Relaxed structures: Zr4GaC2

One point defect at a time was put into Zr4GaC2: Ga vacancy; Zr-on-Ga antisite; Zr vacancy (4-fold site). The perfect cell has 42 atoms. Its lattice was held, and the atoms relaxed.

Zr4GaC2 (Cmcm), relaxed in r2SCAN:
{"group": "Cmcm", "cell": {"a": 3.421, "b": 11.359, "c": 11.886}, "sites": [["C", "8f", 0, 0.3638, 0.06], ["Ga", "4c", 0, 0.1101, 0.25], ["Zr", "4a", 0, 0, 0], ["Zr", "4c", 0, 0.424, 0.25], ["Zr", "8f", 0, 0.2621, 0.6069]]}

Zr4GaC2 (Cmcm), relaxed in PBEsol:
{"group": "Cmcm", "cell": {"a": 3.387, "b": 11.267, "c": 11.772}, "sites": [["C", "8f", 0, 0.364, 0.0603], ["Ga", "4c", 0, 0.1098, 0.25], ["Zr", "4a", 0, 0, 0], ["Zr", "4c", 0, 0.4238, 0.25], ["Zr", "8f", 0, 0.2624, 0.6067]]}

A neutral Ga vacancy in Zr4GaC2 (Cmcm), 42-atom cell, relaxed in r2SCAN:
{"group": "Amm2", "cell": {"a": 11.886, "b": 10.263, "c": 11.359}, "sites": [["C", "4c", 0.1913, 0, 0.698], ["C", "4c", 0.3138, 0, 0.9709], ["C", "8f", 0.1918, 0.1658, 0.1973], ["C", "8f", 0.3114, 0.1675, 0.47], ["Ga", "2a", 0, 0, 0.4451], ["Ga", "4d", 0, 0.166, 0.9448], ["Ga", "4e", 0.5, 0.17, 0.7236], ["Zr", "2a", 0, 0, 0.7568], ["Zr", "2b", 0.5, 0, 0.9028], ["Zr", "4c", 0.1454, 0, 0.0715], ["Zr", "4c", 0.2427, 0, 0.3366], ["Zr", "4c", 0.3589, 0, 0.5951], ["Zr", "4d", 0, 0.1675, 0.2565], ["Zr", "4e", 0.5, 0.1574, 0.3996], ["Zr", "8f", 0.1455, 0.1675, 0.5723], ["Zr", "8f", 0.2505, 0.1669, 0.8337], ["Zr", "8f", 0.3614, 0.1651, 0.0964]]}

A neutral Ga vacancy in Zr4GaC2 (Cmcm), 42-atom cell, relaxed in PBEsol:
{"group": "Amm2", "cell": {"a": 11.772, "b": 10.162, "c": 11.267}, "sites": [["C", "4c", 0.191, 0, 0.6981], ["C", "4c", 0.3141, 0, 0.9707], ["C", "8f", 0.1918, 0.1657, 0.1975], ["C", "8f", 0.3121, 0.1675, 0.4697], ["Ga", "2a", 0, 0, 0.4448], ["Ga", "4d", 0, 0.1661, 0.9445], ["Ga", "4e", 0.5, 0.169, 0.7245], ["Zr", "2a", 0, 0, 0.7566], ["Zr", "2b", 0.5, 0, 0.9038], ["Zr", "4c", 0.1458, 0, 0.071], ["Zr", "4c", 0.243, 0, 0.3365], ["Zr", "4c", 0.3587, 0, 0.5954], ["Zr", "4d", 0, 0.1675, 0.2561], ["Zr", "4e", 0.5, 0.1566, 0.3995], ["Zr", "8f", 0.1459, 0.1675, 0.5719], ["Zr", "8f", 0.2507, 0.1669, 0.8336], ["Zr", "8f", 0.3613, 0.1652, 0.097]]}

A neutral Zr-on-Ga antisite in Zr4GaC2 (Cmcm), 42-atom cell, relaxed in r2SCAN:
{"group": "Amm2", "cell": {"a": 11.886, "b": 10.263, "c": 11.359}, "sites": [["C", "4c", 0.1898, 0, 0.6971], ["C", "4c", 0.3096, 0, 0.9684], ["C", "8f", 0.1871, 0.167, 0.1977], ["C", "8f", 0.3071, 0.1661, 0.4703], ["Ga", "2a", 0, 0, 0.4427], ["Ga", "4d", 0, 0.1654, 0.9435], ["Ga", "4e", 0.5, 0.1736, 0.7226], ["Zr", "2a", 0, 0, 0.7576], ["Zr", "2b", 0.5, 0, 0.2207], ["Zr", "2b", 0.5, 0, 0.9077], ["Zr", "4c", 0.1426, 0, 0.0718], ["Zr", "4c", 0.2514, 0, 0.334], ["Zr", "4c", 0.3566, 0, 0.5972], ["Zr", "4d", 0, 0.1682, 0.2578], ["Zr", "4e", 0.5, 0.1673, 0.4109], ["Zr", "8f", 0.1419, 0.1667, 0.5715], ["Zr", "8f", 0.2496, 0.1664, 0.8326], ["Zr", "8f", 0.3541, 0.1699, 0.094]]}

A neutral Zr-on-Ga antisite in Zr4GaC2 (Cmcm), 42-atom cell, relaxed in PBEsol:
{"group": "Amm2", "cell": {"a": 11.772, "b": 10.162, "c": 11.267}, "sites": [["C", "4c", 0.1895, 0, 0.6971], ["C", "4c", 0.3099, 0, 0.9687], ["C", "8f", 0.1871, 0.1666, 0.1978], ["C", "8f", 0.3077, 0.1662, 0.4697], ["Ga", "2a", 0, 0, 0.4422], ["Ga", "4d", 0, 0.1657, 0.9432], ["Ga", "4e", 0.5, 0.1728, 0.7227], ["Zr", "2a", 0, 0, 0.7575], ["Zr", "2b", 0.5, 0, 0.2226], ["Zr", "2b", 0.5, 0, 0.9079], ["Zr", "4c", 0.1426, 0, 0.0711], ["Zr", "4c", 0.2506, 0, 0.334], ["Zr", "4c", 0.3565, 0, 0.5971], ["Zr", "4d", 0, 0.1685, 0.2574], ["Zr", "4e", 0.5, 0.1688, 0.4113], ["Zr", "8f", 0.1422, 0.1667, 0.5712], ["Zr", "8f", 0.2495, 0.1661, 0.8327], ["Zr", "8f", 0.3542, 0.1695, 0.0947]]}

A neutral Zr vacancy (4-fold site) in Zr4GaC2 (Cmcm), 42-atom cell, relaxed in r2SCAN:
{"group": "C2/m", "cell": {"a": 11.359, "b": 10.263, "c": 11.886, "beta": 90.0}, "sites": [["C", "4i", 0.1364, 0.5, 0.5593], ["C", "4i", 0.1411, 0.5, 0.9407], ["C", "8j", 0.1359, 0.1667, 0.5602], ["C", "8j", 0.1478, 0.1784, 0.9335], ["Ga", "4i", 0.1077, 0, 0.2626], ["Ga", "8j", 0.108, 0.3355, 0.2516], ["Zr", "2c", 0, 0, 0.5], ["Zr", "4g", 0, 0.3339, 0], ["Zr", "4h", 0, 0.3342, 0.5], ["Zr", "4i", 0.0798, 0.5, 0.7504], ["Zr", "4i", 0.2387, 0.5, 0.3925], ["Zr", "4i", 0.241, 0.5, 0.1084], ["Zr", "8j", 0.0763, 0.1685, 0.7528], ["Zr", "8j", 0.2292, 0.1632, 0.1061], ["Zr", "8j", 0.2378, 0.1676, 0.3937]]}

A neutral Zr vacancy (4-fold site) in Zr4GaC2 (Cmcm), 42-atom cell, relaxed in PBEsol:
{"group": "C2/m", "cell": {"a": 11.267, "b": 10.162, "c": 11.772, "beta": 90.0}, "sites": [["C", "4i", 0.1364, 0.5, 0.5599], ["C", "4i", 0.1406, 0.5, 0.9404], ["C", "8j", 0.1355, 0.1666, 0.5606], ["C", "8j", 0.1472, 0.1783, 0.9334], ["Ga", "4i", 0.1069, 0, 0.2628], ["Ga", "8j", 0.1079, 0.3358, 0.2514], ["Zr", "2c", 0, 0, 0.5], ["Zr", "4g", 0, 0.3344, 0], ["Zr", "4h", 0, 0.3342, 0.5], ["Zr", "4i", 0.0801, 0.5, 0.7504], ["Zr", "4i", 0.2384, 0.5, 0.3932], ["Zr", "4i", 0.2407, 0.5, 0.1083], ["Zr", "8j", 0.0765, 0.1691, 0.7524], ["Zr", "8j", 0.2286, 0.1626, 0.106], ["Zr", "8j", 0.2373, 0.1679, 0.3938]]}
